Crystal record: BaMgAl3 (I-4m2)

This crystal was derived from BaMgGa3 (I-4m2) by replacing Ga by Al.

The geometry is from r2SCAN (our DFT code, 500 eV cutoff) under symmetry constraints. Values from the hybrid HSE06 (our DFT code) follow a separate relaxation.

Computing times, on virtual CPUs of a shared AMD EPYC server
Method | k-points | One run
r2SCAN (our DFT code) | 8×8×8 | 39 s on 1 CPU
r2SCAN+rVV10 (VASP) | 8×8×8 | not given
OFR2 (VASP) | 8×8×8 | not given
HSE06 (our DFT code) | 7×7×7 | 47 s on 4 CPUs
HISS (our DFT code) | 7×7×7 | 45 s on 4 CPUs
One run is the wall time to compute the 5-atom cell from scratch, at fixed geometry with those k-points, plus any analysis of its bands, orbitals and charges, which differs between methods.

The plasma energy is the unscreened one, from the bands' slopes on the Fermi surface, which was sampled on a fine grid of its own, and not on the k-mesh. It is not the plasmon's energy, which is shifted by transitions between bands. Among metals that have been measured, Drude fits to optical data mostly come within 10% of such values for simple and noble metals. They are up to about 40% lower for transition metals and their compounds, and lower still for strongly correlated ones. The mean over directions is a root mean square, and can be far from the value in any one direction: here the values in the basal plane and along c differ by a factor of up to 1.5. The resistivity is only the part that phonons cause in a perfect, ordered crystal, by the Boltzmann equation with harmonic phonons and no thermal expansion. In tests, half of 74 compounds measured 1.1 to 2 times r2SCAN's value, or 1.2 to 2.1 times PBEsol's, in part from their defects. A quarter measured more, carbides often several times as much, and a few about a third less than was computed. The mean over directions is the inverse of the mean conductivity, and is near a polycrystal's value. HSE06 tends to make a metal's bands too wide and its moments too large, so a GGA is often nearer to measurement.

{"space_group": "I-4m2 (No. 119)", "abc_angstrom": [4.626, 4.626, 11.782], "angles": [90, 90, 90], "sites": [["Mg", "2c", 0, 0.5, 0.25], ["Al", "2d", 0.5, 0, 0.25], ["Al", "4e", 0, 0, 0.3857], ["Ba", "2a", 0, 0, 0]]}

Property | Method and value
Formation energy (eV/atom) | r2SCAN gives −0.232, HSE06 gives −0.236
Volume per atom (Å³) | r2SCAN gives 25.21, HSE06 gives 25.05
Resistivity from phonons at 300 K (mean over directions), in μΩ cm | r2SCAN gives 23.2
Drude plasma energy (mean over directions), in eV | r2SCAN gives 3.85

It has no band gap in r2SCAN. It has none in HSE06 or HISS either.

At 0 K, r2SCAN finds no imaginary vibration in a supercell of 135 atoms.